Relaxed structures: WMoAgAl5

In WMoAgAl5, one Ag atom in 4 was replaced by Mg or In. All runs used one cell of 32 atoms, in which the atoms and the lattice relaxed.

WMoAgAl5 (P4/mmm), relaxed in LDA (VASP):
{"group": "P4/mmm", "cell": {"a": 3.814, "c": 8.219}, "sites": [["Ag", "1b", 0, 0, 0.5], ["Al", "1c", 0.5, 0.5, 0], ["Al", "4i", 0, 0.5, 0.2571], ["Mo", "1a", 0, 0, 0], ["W", "1d", 0.5, 0.5, 0.5]]}

Mg substituting for Ag in WMoAgAl5 (P4/mmm), 1 in 4, relaxed in LDA (VASP):
{"group": "I4/mmm", "cell": {"a": 7.62, "c": 16.425}, "sites": [["Ag", "2b", 0, 0, 0.5], ["Ag", "4c", 0, 0.5, 0], ["Al", "8f", 0.25, 0.25, 0.25], ["Al", "16n", 0, 0.25, 0.3792], ["Al", "16n", 0, 0.2517, 0.1231], ["Mg", "2a", 0, 0, 0], ["Mo", "4d", 0, 0.5, 0.25], ["Mo", "4e", 0, 0, 0.2509], ["W", "8h", 0.2445, 0.2445, 0]]}

Mg substituting for Ag in WMoAgAl5 (P4/mmm), 1 in 4, relaxed in r2SCAN (VASP):
{"group": "I4/mmm", "cell": {"a": 7.684, "c": 16.503}, "sites": [["Ag", "2b", 0, 0, 0.5], ["Ag", "4c", 0, 0.5, 0], ["Al", "8f", 0.25, 0.25, 0.25], ["Al", "16n", 0, 0.2501, 0.3789], ["Al", "16n", 0, 0.2514, 0.1229], ["Mg", "2a", 0, 0, 0], ["Mo", "4d", 0, 0.5, 0.25], ["Mo", "4e", 0, 0, 0.2508], ["W", "8h", 0.2447, 0.2447, 0]]}

In substituting for Ag in WMoAgAl5 (P4/mmm), 1 in 4, relaxed in LDA (VASP):
{"group": "I4/mmm", "cell": {"a": 7.652, "c": 16.45}, "sites": [["Ag", "2b", 0, 0, 0.5], ["Ag", "4c", 0, 0.5, 0], ["Al", "8f", 0.25, 0.25, 0.25], ["Al", "16n", 0, 0.2487, 0.3787], ["Al", "16n", 0, 0.2552, 0.1253], ["In", "2a", 0, 0, 0], ["Mo", "4d", 0, 0.5, 0.25], ["Mo", "4e", 0, 0, 0.2505], ["W", "8h", 0.247, 0.247, 0]]}

In substituting for Ag in WMoAgAl5 (P4/mmm), 1 in 4, relaxed in r2SCAN (VASP):
{"group": "I4/mmm", "cell": {"a": 7.715, "c": 16.53}, "sites": [["Ag", "2b", 0, 0, 0.5], ["Ag", "4c", 0, 0.5, 0], ["Al", "8f", 0.25, 0.25, 0.25], ["Al", "16n", 0, 0.2488, 0.3785], ["Al", "16n", 0, 0.2551, 0.1253], ["In", "2a", 0, 0, 0], ["Mo", "4d", 0, 0.5, 0.25], ["Mo", "4e", 0, 0, 0.2504], ["W", "8h", 0.2469, 0.2469, 0]]}
